Tetragonal MoNbN2 from first principles

This crystal was derived from TiNbN2 (P-6m2; itself made from NbN by substitution) by replacing Ti by Mo, then relaxing it anew from a structure of space group I41/amd.

VASP relaxed the cell in PBEsol, with PBE PAW potentials (N, Nb_sv, Mo_sv), a 520 eV cutoff, Gaussian smearing of 0.1 eV. A copy was also relaxed with the machine-learned potential MACE-MPA-0.

Computing times, on virtual CPUs of a shared server
Method | k-points | One run
PBEsol (VASP) | 13×13×13 | not given
r2SCAN (Quantum ESPRESSO) | 13×13×13 | 14 min on 16 CPUs
MACE-MPA-0 | n/a | under 1 s on 1 CPU
One run is the wall time to compute the 8-atom cell from scratch, at fixed geometry with those k-points, plus any analysis of its bands, orbitals and charges, which differs between methods.

A machine-learned potential finds that this structure, once disturbed, distorts and gains at least 162 meV per atom. The density of states is a broadened average over interpolated bands, and can be 20% or more from the value at the Fermi level itself.

The crystal is tetragonal, I41/amd (No. 141, origin choice 1), with a = 4.342 Å, c = 8.650 Å. Its sites are N 8e (0, 0, 0.248); Mo 4a (0, 0, 0); Nb 4b (0, 0, 1/2).

Method | Formation energy (eV/atom) | Volume per atom (Å³) | Density of states at E_F (states/eV per atom)
PBEsol | −0.744 | 10.19 | 0.59
MACE-MPA-0 | −0.469 | 10.77 | n/a

It has no band gap in PBEsol, and the states at the Fermi level are mainly Mo d and Nb d.

At 0 K, MACE-MPA-0 finds it unstable, with imaginary vibration at the zone centre (down to 212i cm⁻¹). In PBEsol another structure, of space group P-6m2, lies 87 meV/atom lower.